Relaxed structures from a DFT study of interstitial Al in ZnO (P63mc)

They can include metastable forms and reference structures, such as a clean host or a free molecule. Learned potentials proposed many of the starting structures, and made any amorphous part.

A periodic cell (AlO36Zn36, charge +3), relaxed in r2SCAN:
73
Lattice="9.7064 0 0 4.8532 8.406 0 0 0 10.4233" pbc="T T T"
Zn 6.578 1.865 0.037
Zn 4.903 4.768 0.035
Al 14.231 8.218 0.99
O 9.648 1.542 1.82
O 6.156 7.588 1.819
O 3.232 1.867 1.945
O 6.472 1.861 1.994
O 11.294 4.642 1.956
O 4.849 4.675 1.992
O 8.06 4.655 1.957
O 9.667 7.459 1.956
O 13.032 7.524 2.092
Zn 9.671 3.703 2.542
Zn 8.044 6.524 2.543
Zn 4.837 0.933 2.59
Zn 3.228 3.723 2.588
Zn 6.441 3.719 2.618
Zn 11.324 6.537 2.55
Zn 1.691 0.976 2.687
Zn 7.923 0.994 2.882
Zn 4.826 6.364 2.881
O 3.27 3.746 4.549
O 9.687 3.684 4.491
O 8.032 6.549 4.491
O 11.325 6.54 4.542
O 1.639 0.949 4.615
O 4.877 0.961 4.551
O 6.46 3.729 4.585
O 8.088 0.923 4.782
O 4.845 6.543 4.781
Zn 11.321 4.633 5.08
Zn 8.091 4.672 5.136
Zn 9.672 7.489 5.082
Zn 3.281 1.897 5.214
Zn 6.43 1.902 5.29
Zn 9.745 1.884 5.26
Zn 4.862 4.617 5.288
Zn 12.885 7.439 5.303
Zn 6.504 7.501 5.261
O 11.347 4.6 7.06
O 8.092 4.671 7.114
O 9.659 7.524 7.061
O 3.312 1.91 7.182
O 9.766 1.882 7.243
O 6.511 7.515 7.245
O 6.509 1.878 7.268
O 4.883 4.692 7.266
O 12.918 7.454 7.388
Zn 11.126 6.422 7.585
Zn 8.144 1.009 7.717
Zn 9.708 3.784 7.746
Zn 4.948 6.541 7.718
Zn 8.131 6.515 7.747
Zn 4.879 0.925 7.824
Zn 1.717 0.991 7.783
Zn 3.242 3.76 7.825
Zn 6.506 3.753 7.847
Zn 12.724 7.349 9.492
O 11.138 6.429 9.608
O 9.711 3.835 9.726
O 8.176 6.493 9.727
O 4.962 0.946 9.798
O 1.721 0.994 9.782
O 6.474 3.738 9.822
O 3.301 3.822 9.799
O 8.316 0.766 10.052
O 4.821 6.821 10.054
Zn 9.885 2.065 10.249
Zn 6.73 7.53 10.249
Zn 3.372 1.946 10.404
Zn 8.084 4.668 10.418
Zn 11.364 4.674 10.419
Zn 9.731 7.504 10.419

A periodic cell (AlO36Zn36, charge +3), relaxed in r2SCAN:
73
Lattice="9.7064 0 0 4.8532 8.406 0 0 0 10.4233" pbc="T T T"
Zn 3.239 1.893 0.013
Al 4.764 6.557 1.546
O 12.988 7.434 1.846
O 6.446 1.809 1.898
O 9.68 1.846 1.944
O 11.338 4.683 1.946
O 9.736 7.501 1.898
O 3.202 1.902 1.979
O 8.065 4.665 1.965
O 6.287 7.328 2.067
O 4.9 4.926 2.204
Zn 8.187 6.554 2.445
Zn 6.487 3.619 2.456
Zn 9.725 3.718 2.547
Zn 1.583 0.915 2.556
Zn 4.807 0.942 2.563
Zn 8.079 0.905 2.552
Zn 3.246 3.783 2.602
Zn 11.336 6.54 2.554
Zn 6.024 5.85 3.711
O 1.582 0.944 4.526
O 4.813 0.945 4.523
O 8.047 0.943 4.514
O 9.685 3.744 4.509
O 6.393 3.868 4.512
O 7.904 6.53 4.478
O 11.284 6.567 4.513
O 3.213 3.753 4.573
Zn 3.199 1.878 5.137
Zn 6.434 1.886 5.112
Zn 9.668 1.886 5.136
Zn 11.284 4.693 5.128
O 4.897 6.509 5.13
Zn 9.658 7.484 5.121
Zn 8.136 4.647 5.202
Zn 12.871 7.507 5.172
Zn 4.721 4.477 5.489
Zn 6.571 7.701 5.473
O 3.187 1.863 7.109
O 6.411 1.879 7.075
O 9.671 1.887 7.106
O 8.072 4.686 7.141
O 11.268 4.677 7.095
O 9.634 7.482 7.081
O 12.848 7.507 7.194
Zn 4.794 6.581 7.409
O 6.476 7.519 7.413
O 4.81 4.634 7.464
Zn 4.803 0.937 7.733
Zn 8.043 0.989 7.709
Zn 11.23 6.526 7.709
Zn 1.562 1.054 7.835
Zn 3.055 3.671 7.793
Zn 6.551 3.67 7.771
Zn 9.684 3.734 7.776
Zn 8.127 6.507 7.827
O 4.811 0.96 9.711
O 8.07 1.014 9.691
O 9.695 3.748 9.742
O 11.26 6.516 9.691
O 1.593 1.003 9.807
O 3.165 3.733 9.77
O 6.504 3.733 9.762
Zn 4.833 4.626 9.8
O 8.101 6.519 9.807
Zn 6.542 7.549 10.108
O 4.82 6.55 10.183
Zn 12.753 7.592 10.165
Zn 6.425 1.862 10.346
Zn 9.71 7.52 10.345
Zn 9.665 1.91 10.408
Zn 8.106 4.652 10.408
Zn 11.282 4.686 10.406

A periodic cell (AlO70Zn70, charge +3), relaxed in r2SCAN:
141
Lattice="9.7064 5.604 -5.2116 3.2355 11.208 5.2116 11.3242 -2.802 5.2116" pbc="T T T"
O 9.74 7.511 -3.252
O 8.122 4.673 -3.244
O 11.349 4.697 -3.229
Zn 6.563 3.67 -2.662
Zn 8.158 6.538 -2.661
Zn 9.746 3.739 -2.612
Zn 11.36 6.58 -2.643
O 11.348 6.542 -0.668
O 9.701 9.382 -0.666
O 11.359 12.165 -0.656
O 1.615 0.933 -0.63
O 6.541 3.69 -0.638
O 9.734 3.716 -0.632
O 8.157 6.524 -0.646
O 14.572 6.574 -0.609
O 12.925 9.355 -0.643
O 16.179 3.735 -0.525
O 12.963 3.775 -0.546
Zn 4.876 4.557 -0.438
O 14.626 12.122 -0.33
Zn 6.635 7.556 -0.21
Zn 9.782 7.528 -0.074
Zn 6.473 1.795 -0.043
Zn 3.227 1.852 -0.006
Zn 9.695 1.855 0.015
Zn 12.93 1.884 -0.006
Zn 8.146 4.655 -0.04
Zn 11.313 4.696 -0.004
Zn 17.812 4.703 0.019
Zn 12.929 7.488 -0.01
Zn 16.172 7.551 -0.047
Zn 8.096 10.298 0.004
Zn 11.306 10.304 -0.007
Zn 12.953 13.079 0.027
Zn 14.569 4.717 0.052
Zn 14.416 10.199 0.232
Al 4.772 6.575 1.521
O 6.464 1.78 1.944
O 9.772 7.537 1.913
O 16.195 7.539 1.927
O 4.857 -0.949 2.01
O 3.286 1.936 1.971
O 9.676 1.87 1.996
O 12.921 1.87 1.977
O 1.667 4.706 1.952
O 8.062 4.697 1.958
O 11.28 4.699 1.973
O 6.324 7.336 1.997
O 12.933 7.502 1.962
O 19.439 7.509 1.955
O 8.05 10.206 1.975
O 11.326 10.28 1.964
O 17.806 10.3 2.011
O 9.703 13.028 1.973
O 12.941 13.082 2.002
O 14.554 4.71 2.073
O 17.815 4.695 2.054
O 4.927 4.897 2.074
O 14.546 10.252 2.134
O 16.197 1.874 2.157
O 16.196 13.097 2.172
Zn 6.525 3.587 2.441
Zn 12.884 3.731 2.54
Zn 16.18 3.779 2.464
Zn 8.268 6.573 2.472
Zn 4.826 0.906 2.628
Zn 8.106 0.877 2.622
Zn 11.305 0.919 2.589
Zn 14.49 0.886 2.554
Zn 9.699 3.726 2.604
Zn 3.265 3.79 2.603
Zn 11.352 6.55 2.612
Zn 14.575 6.637 2.562
Zn 17.81 6.618 2.551
Zn 21.059 6.579 2.569
Zn 9.716 9.383 2.625
Zn 19.442 9.357 2.626
Zn 8.079 12.092 2.589
Zn 11.34 12.131 2.624
Zn 6.45 9.303 2.652
Zn 12.889 9.332 2.688
Zn 16.206 9.363 2.679
Zn 14.533 12.148 2.673
Zn 17.821 12.141 2.726
Zn 16.175 15.001 2.7
Zn 6.121 5.811 3.591
O 12.857 3.721 4.533
O 6.415 3.885 4.48
O 7.933 6.521 4.484
O 14.531 6.645 4.548
O 9.697 -1.862 4.612
O 11.311 0.94 4.567
O 14.52 0.924 4.564
O 8.065 0.965 4.599
O 9.663 3.75 4.574
O 11.267 6.542 4.586
O 17.78 6.584 4.553
O 3.254 9.319 4.574
O 6.473 9.348 4.606
O 9.669 9.315 4.591
O 12.904 9.344 4.643
O 16.183 9.354 4.634
O 19.422 9.351 4.592
O 8.073 12.133 4.568
O 11.334 12.102 4.595
O 14.556 12.139 4.639
O 21.029 12.147 4.627
O 17.826 12.156 4.689
O 16.165 3.753 4.923
Zn 14.322 4.822 4.995
Zn 11.328 -0.924 5.186
Zn 9.71 1.875 5.189
Zn 12.912 1.866 5.195
Zn 11.267 4.675 5.225
Zn 9.648 7.459 5.224
Zn 16.17 7.498 5.237
Zn 4.841 10.294 5.222
Zn 8.088 10.293 5.248
Zn 14.541 10.27 5.233
Zn 17.807 10.269 5.238
Zn 21.053 10.26 5.204
Zn 22.675 13.072 5.193
Zn 8.108 4.657 5.286
Zn 12.868 7.497 5.256
Zn 11.278 10.25 5.265
Zn 19.442 13.068 5.307
Zn 6.482 7.633 5.478
O 14.617 4.641 7.06
O 11.347 4.688 7.192
O 12.94 7.431 7.222
O 16.181 7.422 7.201
O 9.679 7.462 7.191
O 11.3 10.224 7.239
O 14.549 10.25 7.212
O 17.792 10.236 7.209
Zn 12.951 3.752 7.81
Zn 14.563 6.518 7.828
Zn 12.941 9.312 7.839
Zn 16.163 9.31 7.816
Zn 11.297 6.547 7.855
Zn 9.685 9.313 7.895

A periodic cell (AlO36Zn36, charge +3), relaxed in HSE06:
73
Lattice="9.7064 0 0 4.8532 8.406 0 0 0 10.4233" pbc="T T T"
Zn 3.235 1.891 0.01
Al 4.768 6.559 1.557
O 6.455 1.818 1.906
O 9.689 1.852 1.939
O 11.335 4.678 1.947
O 12.985 7.436 1.854
O 9.736 7.503 1.903
O 3.201 1.893 1.98
O 8.062 4.668 1.954
O 6.293 7.332 2.064
O 4.897 4.924 2.213
Zn 8.185 6.553 2.43
Zn 6.491 3.628 2.459
Zn 1.578 0.915 2.578
Zn 4.816 0.947 2.567
Zn 8.092 0.91 2.553
Zn 9.717 3.723 2.551
Zn 3.241 3.777 2.606
Zn 11.335 6.536 2.551
Zn 6.021 5.856 3.702
O 1.582 0.949 4.547
O 4.812 0.943 4.525
O 8.047 0.942 4.514
O 9.68 3.745 4.514
O 6.384 3.877 4.512
O 7.897 6.525 4.462
O 11.282 6.562 4.512
O 3.208 3.751 4.58
Zn 3.199 1.877 5.144
Zn 6.432 1.887 5.105
Zn 9.665 1.888 5.145
Zn 11.278 4.691 5.141
O 4.899 6.503 5.115
Zn 9.656 7.481 5.114
Zn 8.126 4.648 5.19
Zn 12.877 7.5 5.159
Zn 4.715 4.489 5.482
Zn 6.558 7.688 5.45
O 3.188 1.869 7.119
O 6.417 1.889 7.072
O 9.671 1.889 7.12
O 8.071 4.681 7.132
O 11.269 4.682 7.111
O 9.638 7.483 7.077
O 12.855 7.51 7.186
Zn 4.8 6.58 7.375
O 6.479 7.521 7.393
O 4.81 4.638 7.46
Zn 4.809 0.942 7.731
Zn 8.043 0.99 7.717
Zn 11.237 6.535 7.717
Zn 1.567 1.053 7.838
Zn 3.06 3.678 7.797
Zn 6.55 3.678 7.781
Zn 9.682 3.74 7.784
Zn 8.128 6.503 7.812
O 4.811 0.956 9.715
O 8.064 0.995 9.702
O 11.264 6.526 9.7
O 1.594 0.992 9.811
O 3.166 3.734 9.772
O 6.495 3.727 9.771
O 9.692 3.749 9.752
Zn 4.832 4.62 9.8
O 8.104 6.522 9.794
Zn 6.548 7.54 10.098
O 4.83 6.54 10.193
Zn 12.763 7.577 10.175
Zn 6.426 1.857 10.348
Zn 9.707 7.516 10.346
Zn 9.662 1.906 10.398
Zn 8.099 4.657 10.395
Zn 11.28 4.69 10.402

A periodic cell (AlO36Zn36, charge +2, net moment 1 μB), relaxed in HSE06:
73
Lattice="9.7064 0 0 4.8532 8.406 0 0 0 10.4233" pbc="T T T"
Zn 6.569 1.86 0.041
Zn 4.896 4.76 0.041
Al 14.229 8.215 0.981
O 9.648 1.541 1.815
O 6.159 7.586 1.814
O 3.237 1.869 1.945
O 6.474 1.864 2.002
O 11.298 4.644 1.96
O 4.852 4.674 2.002
O 8.065 4.655 1.956
O 9.673 7.461 1.961
O 13.037 7.526 2.089
Zn 9.674 3.7 2.538
Zn 8.044 6.525 2.539
Zn 4.84 0.936 2.592
Zn 3.233 3.723 2.593
Zn 6.448 3.722 2.629
Zn 11.325 6.537 2.56
Zn 1.692 0.976 2.667
Zn 7.935 0.995 2.869
Zn 4.832 6.375 2.869
O 9.687 3.686 4.489
O 8.035 6.546 4.489
O 1.641 0.948 4.598
O 4.872 0.957 4.555
O 3.264 3.741 4.555
O 6.457 3.728 4.596
O 11.33 6.542 4.553
O 8.085 0.927 4.771
O 4.846 6.537 4.771
Zn 11.318 4.634 5.087
Zn 8.088 4.67 5.14
Zn 9.672 7.486 5.087
Zn 3.277 1.892 5.218
Zn 9.748 1.882 5.246
Zn 6.503 7.503 5.246
Zn 6.427 1.897 5.289
Zn 4.857 4.617 5.289
Zn 12.896 7.445 5.296
O 11.346 4.61 7.066
O 8.093 4.672 7.12
O 9.666 7.521 7.066
O 3.305 1.909 7.187
O 9.763 1.883 7.233
O 6.512 7.514 7.233
O 6.509 1.883 7.267
O 4.885 4.694 7.267
O 12.923 7.46 7.388
Zn 11.134 6.428 7.597
Zn 8.143 1.015 7.716
Zn 9.711 3.783 7.741
Zn 4.951 6.543 7.715
Zn 8.131 6.518 7.741
Zn 4.879 0.928 7.825
Zn 1.71 0.988 7.787
Zn 3.244 3.76 7.826
Zn 6.506 3.756 7.859
Zn 12.73 7.348 9.482
O 11.146 6.436 9.615
O 9.713 3.821 9.723
O 8.165 6.503 9.723
O 4.955 0.941 9.802
O 1.715 0.992 9.783
O 6.479 3.74 9.835
O 3.292 3.822 9.802
O 8.306 0.761 10.057
O 4.813 6.814 10.059
Zn 9.874 2.055 10.249
Zn 6.717 7.526 10.249
Zn 3.367 1.945 10.401
Zn 8.092 4.673 10.414
Zn 11.356 4.677 10.42
Zn 9.728 7.498 10.421

A periodic cell (AlO36Zn36, charge +3), relaxed in DD-RSH-CAM:
73
Lattice="9.7064 0 0 4.8532 8.406 0 0 0 10.4233" pbc="T T T"
Zn 3.228 1.889 0.01
Al 4.776 6.552 1.564
O 6.455 1.82 1.909
O 9.687 1.852 1.941
O 11.332 4.68 1.945
O 13.004 7.426 1.855
O 9.736 7.499 1.905
O 3.206 1.895 1.984
O 8.058 4.672 1.952
O 6.279 7.322 2.086
O 4.897 4.938 2.233
Zn 8.182 6.554 2.427
Zn 8.094 0.91 2.546
Zn 6.488 3.633 2.451
Zn 9.713 3.725 2.547
Zn 11.34 6.534 2.546
Zn 1.576 0.924 2.581
Zn 4.819 0.945 2.563
Zn 3.231 3.78 2.613
Zn 6.029 5.847 3.704
O 4.813 0.946 4.524
O 8.054 0.942 4.51
O 9.674 3.748 4.513
O 6.384 3.882 4.502
O 7.887 6.525 4.458
O 11.286 6.559 4.509
O 1.579 0.955 4.551
O 3.202 3.75 4.589
Zn 3.199 1.877 5.148
Zn 6.435 1.88 5.107
Zn 11.271 4.689 5.147
O 4.907 6.499 5.125
Zn 9.664 7.485 5.112
Zn 9.664 1.894 5.155
Zn 8.118 4.651 5.191
Zn 12.873 7.503 5.161
Zn 6.556 7.688 5.443
Zn 4.718 4.489 5.472
O 3.19 1.872 7.123
O 6.421 1.889 7.073
O 9.671 1.889 7.13
O 8.068 4.686 7.135
O 11.268 4.685 7.117
O 9.642 7.482 7.076
O 12.859 7.509 7.181
Zn 4.804 6.582 7.348
O 6.48 7.521 7.388
O 4.809 4.642 7.457
Zn 4.81 0.944 7.729
Zn 8.043 0.986 7.72
Zn 11.242 6.539 7.72
Zn 1.572 1.047 7.833
Zn 3.065 3.681 7.795
Zn 6.546 3.68 7.776
Zn 9.679 3.743 7.779
Zn 8.129 6.512 7.808
O 4.812 0.959 9.718
O 8.064 0.99 9.704
O 9.688 3.747 9.75
O 11.267 6.528 9.703
O 1.594 0.985 9.804
O 3.165 3.731 9.766
O 6.492 3.726 9.761
Zn 4.827 4.624 9.79
O 8.102 6.524 9.79
Zn 6.536 7.532 10.102
O 4.829 6.533 10.22
Zn 12.775 7.569 10.185
Zn 6.429 1.856 10.348
Zn 9.707 7.515 10.345
Zn 9.666 1.902 10.395
Zn 8.095 4.657 10.39
Zn 11.279 4.686 10.397

A periodic cell (AlO36Zn36, charge +2, net moment 1 μB), relaxed in DD-RSH-CAM:
73
Lattice="9.7064 0 0 4.8532 8.406 0 0 0 10.4233" pbc="T T T"
Zn 6.556 1.86 0.054
Zn 4.889 4.748 0.054
Al 14.216 8.207 0.985
O 9.646 1.521 1.8
O 6.142 7.595 1.8
O 3.235 1.868 1.947
O 6.47 1.868 2.014
O 4.853 4.669 2.014
O 8.07 4.658 1.954
O 11.307 4.651 1.96
O 9.683 7.466 1.96
O 13.042 7.53 2.096
Zn 9.682 3.727 2.545
Zn 8.071 6.52 2.546
Zn 4.837 0.94 2.596
Zn 3.233 3.719 2.596
Zn 6.456 3.727 2.629
Zn 11.322 6.536 2.57
Zn 1.682 0.971 2.653
Zn 7.946 0.993 2.855
Zn 4.835 6.385 2.854
O 9.69 3.693 4.492
O 8.044 6.545 4.492
O 1.635 0.944 4.59
O 4.867 0.953 4.56
O 3.259 3.738 4.561
O 6.463 3.731 4.598
O 11.334 6.543 4.559
O 8.085 0.928 4.766
O 4.847 6.537 4.765
Zn 11.321 4.637 5.101
Zn 9.677 7.486 5.101
Zn 3.268 1.887 5.211
Zn 9.747 1.885 5.238
Zn 8.088 4.67 5.152
Zn 6.506 7.499 5.237
Zn 6.427 1.897 5.277
Zn 4.856 4.617 5.277
Zn 12.902 7.448 5.291
O 11.345 4.614 7.078
O 8.093 4.673 7.133
O 9.669 7.518 7.077
O 3.301 1.906 7.184
O 9.76 1.885 7.225
O 6.512 7.511 7.225
O 6.505 1.884 7.259
O 4.884 4.691 7.258
O 12.926 7.462 7.401
Zn 11.143 6.433 7.608
Zn 8.14 1.015 7.698
Zn 9.714 3.782 7.745
Zn 4.95 6.541 7.696
Zn 8.132 6.522 7.745
Zn 4.877 0.934 7.823
Zn 1.706 0.985 7.781
Zn 3.247 3.757 7.823
Zn 6.502 3.754 7.86
Zn 12.748 7.358 9.482
O 11.156 6.442 9.62
O 9.716 3.821 9.729
O 8.166 6.505 9.729
O 4.95 0.944 9.803
O 1.709 0.988 9.772
O 6.476 3.739 9.839
O 3.292 3.816 9.803
O 8.312 0.758 10.073
O 4.814 6.819 10.073
Zn 9.863 2.044 10.241
Zn 6.702 7.521 10.241
Zn 3.352 1.936 10.4
Zn 8.093 4.673 10.407
Zn 11.354 4.679 10.414
Zn 9.729 7.494 10.415
